Relaxed structures: Sn2Te5

Films of Sn2Te5 with (010) faces were cut to different thicknesses. Each has the bulk's composition, and bare surfaces. The in-plane lattice was held at the bulk's, and all atoms relaxed.

The (010) surface of Sn2Te5 (C2/m), 4.3 Å film, relaxed in r2SCAN:
14
Lattice="12.1592 -0.0373 0 -1.3092 9.8302 0 0 0 15.14" pbc="T T F"
Te 0.962 2.034 6.241
Te 9.888 7.758 6.241
Te 7.348 0.572 6.393
Te 3.502 9.221 6.393
Sn 10.33 2.34 6.719
Sn 0.521 7.453 6.719
Te 5.425 4.896 7.336
Te 0 0 7.804
Sn 7.255 2.519 8.421
Sn 3.595 7.274 8.421
Te 10.237 4.287 8.747
Te 0.614 5.506 8.747
Te 4.463 2.862 8.899
Te 6.387 6.931 8.899

The (010) surface of Sn2Te5 (C2/m), 4.3 Å film, relaxed in PBEsol:
14
Lattice="11.7754 0.0058 0 -1.2349 9.1923 0 0 0 15.14" pbc="T T F"
Te 0.959 2.046 6.118
Te 9.581 7.152 6.118
Te 7.147 0.635 6.223
Te 3.393 8.563 6.223
Sn 9.936 2.317 6.629
Sn 0.605 6.881 6.629
Te 5.27 4.599 7.489
Te 0 0 7.651
Sn 7.11 2.288 8.511
Sn 3.43 6.91 8.511
Te 9.899 3.97 8.917
Te 0.642 5.228 8.917
Te 4.311 2.553 9.022
Te 6.23 6.645 9.022

The (010) surface of Sn2Te5 (C2/m), 6.4 Å film, relaxed in r2SCAN:
21
Lattice="12.1592 -0.0373 0 -1.3092 9.8302 0 0 0 17.2799" pbc="T T F"
Te 4.755 0.459 5.964
Sn 10.52 1.328 5.95
Sn 0.33 8.465 5.95
Te 6.095 9.334 5.964
Te 1.381 1.495 6.423
Te 9.469 8.298 6.423
Te 5.425 4.896 6.685
Te 0 0 8.64
Sn 7.341 0.847 8.64
Te 9.528 2.565 8.64
Te 4.952 2.916 8.64
Te 5.898 6.877 8.64
Te 1.322 7.228 8.64
Sn 3.509 8.946 8.64
Te 5.425 4.896 10.595
Te 1.381 1.495 10.857
Te 9.469 8.298 10.857
Te 4.755 0.459 11.316
Sn 10.52 1.328 11.33
Sn 0.33 8.465 11.33
Te 6.095 9.334 11.316

The (010) surface of Sn2Te5 (C2/m), 6.4 Å film, relaxed in PBEsol:
21
Lattice="11.7754 0.0058 0 -1.2349 9.1923 0 0 0 17.2799" pbc="T T F"
Te 4.543 0.487 5.993
Sn 10.116 1.343 6.014
Sn 0.424 7.855 6.014
Te 5.998 8.711 5.993
Te 1.377 1.52 6.464
Te 9.163 7.678 6.464
Te 5.27 4.599 6.648
Te 0 0 8.64
Sn 7.124 0.895 8.64
Te 4.697 2.701 8.64
Te 9.22 2.706 8.64
Te 1.321 6.492 8.64
Te 5.843 6.497 8.64
Sn 3.417 8.303 8.64
Te 5.27 4.599 10.632
Te 1.377 1.52 10.816
Te 9.163 7.678 10.816
Te 4.543 0.487 11.287
Sn 10.116 1.343 11.266
Sn 0.424 7.855 11.266
Te 5.998 8.711 11.287

The (010) surface of Sn2Te5 (C2/m), 8.6 Å film, relaxed in r2SCAN:
28
Lattice="12.1592 -0.0373 0 -1.3092 9.8302 0 0 0 19.4199" pbc="T T F"
Te 7.361 0.534 6.395
Te 1.081 1.905 6.412
Te 9.769 7.888 6.412
Te 3.489 9.259 6.395
Sn 10.443 2.013 6.64
Sn 0.407 7.78 6.64
Te 5.425 4.896 6.953
Te 0 0 8.279
Sn 7.318 2.391 8.547
Te 10.175 4.323 8.496
Te 0.675 5.47 8.496
Sn 3.532 7.401 8.547
Te 4.496 2.946 8.682
Te 6.354 6.846 8.682
Te 0.929 1.95 10.738
Te 9.921 7.843 10.738
Te 7.41 0.536 10.924
Sn 10.266 2.468 10.873
Sn 0.584 7.325 10.873
Te 3.44 9.257 10.924
Te 5.425 4.896 11.141
Te 0 0 12.467
Sn 7.141 2.846 12.78
Sn 3.709 6.947 12.78
Te 4.344 2.991 13.008
Te 10.223 4.326 13.024
Te 0.627 5.467 13.024
Te 6.506 6.802 13.008

The (010) surface of Sn2Te5 (C2/m), 8.6 Å film, relaxed in PBEsol:
28
Lattice="11.7754 0.0058 0 -1.2349 9.1923 0 0 0 19.4199" pbc="T T F"
Te 7.191 0.531 6.329
Te 3.349 8.667 6.329
Sn 10.135 1.495 6.606
Te 1.22 1.651 6.565
Te 9.321 7.547 6.565
Sn 0.406 7.703 6.606
Te 5.27 4.599 6.908
Sn 7.132 2.324 8.549
Te 9.816 4.07 8.484
Te 0.724 5.128 8.484
Sn 3.408 6.875 8.549
Te 4.232 2.621 8.626
Te 6.308 6.578 8.626
Te 0 0 8.727
Te 5.27 4.599 10.693
Te 1.038 1.978 10.794
Te 9.502 7.22 10.794
Te 7.23 0.535 10.936
Sn 9.913 2.281 10.871
Sn 0.627 6.917 10.871
Te 3.311 8.663 10.936
Te 0 0 12.512
Sn 6.911 3.11 12.814
Sn 3.629 6.088 12.814
Te 4.051 2.948 12.855
Te 6.49 6.25 12.855
Te 9.855 4.074 13.091
Te 0.686 5.124 13.091

The (010) surface of Sn2Te5 (C2/m), 10.7 Å film, relaxed in r2SCAN:
35
Lattice="12.1592 -0.0373 0 -1.3092 9.8302 0 0 0 21.5599" pbc="T T F"
Te 7.375 0.534 6.338
Te 3.475 9.259 6.338
Te 1.177 1.7 6.354
Te 9.673 8.093 6.354
Sn 10.511 1.178 6.452
Sn 0.339 8.615 6.452
Te 5.425 4.896 6.926
Sn 7.433 2.354 8.535
Te 10.227 4.266 8.474
Te 0.623 5.526 8.474
Sn 3.417 7.438 8.535
Te 4.564 2.899 8.696
Te 6.286 6.894 8.696
Te 0 0 8.776
Te 7.471 0.332 10.78
Te 0.951 1.984 10.78
Sn 10.24 2.553 10.78
Te 5.425 4.896 10.78
Sn 0.61 7.239 10.78
Te 9.9 7.809 10.78
Te 3.379 9.461 10.78
Te 0 0 12.784
Te 4.564 2.899 12.864
Te 6.286 6.894 12.864
Sn 7.433 2.354 13.025
Sn 3.417 7.438 13.025
Te 10.227 4.266 13.086
Te 0.623 5.526 13.086
Te 5.425 4.896 14.634
Sn 10.511 1.178 15.108
Sn 0.339 8.615 15.108
Te 7.375 0.534 15.222
Te 1.177 1.7 15.206
Te 9.673 8.093 15.206
Te 3.475 9.259 15.222

The (010) surface of Sn2Te5 (C2/m), 10.7 Å film, relaxed in PBEsol:
35
Lattice="11.7754 0.0058 0 -1.2349 9.1923 0 0 0 21.5599" pbc="T T F"
Te 7.207 0.496 6.349
Te 3.333 8.702 6.349
Te 1.217 1.679 6.505
Te 9.323 7.519 6.505
Sn 10.171 1.355 6.557
Sn 0.369 7.844 6.557
Te 5.27 4.599 7.012
Sn 7.139 2.342 8.517
Te 9.833 4.051 8.473
Te 0.708 5.147 8.473
Sn 3.401 6.856 8.517
Te 0 0 8.816
Te 4.267 2.575 8.787
Te 6.274 6.623 8.787
Te 7.311 0.249 10.78
Te 1.031 2.011 10.78
Sn 9.924 2.302 10.78
Te 5.27 4.599 10.78
Sn 0.616 6.896 10.78
Te 9.509 7.187 10.78
Te 3.23 8.949 10.78
Te 0 0 12.743
Te 4.267 2.575 12.773
Te 6.274 6.623 12.773
Sn 7.139 2.342 13.043
Sn 3.401 6.856 13.043
Te 9.833 4.051 13.087
Te 0.708 5.147 13.087
Te 5.27 4.599 14.548
Sn 10.171 1.355 15.003
Sn 0.369 7.844 15.003
Te 1.217 1.679 15.055
Te 9.323 7.519 15.055
Te 7.207 0.496 15.211
Te 3.333 8.702 15.211
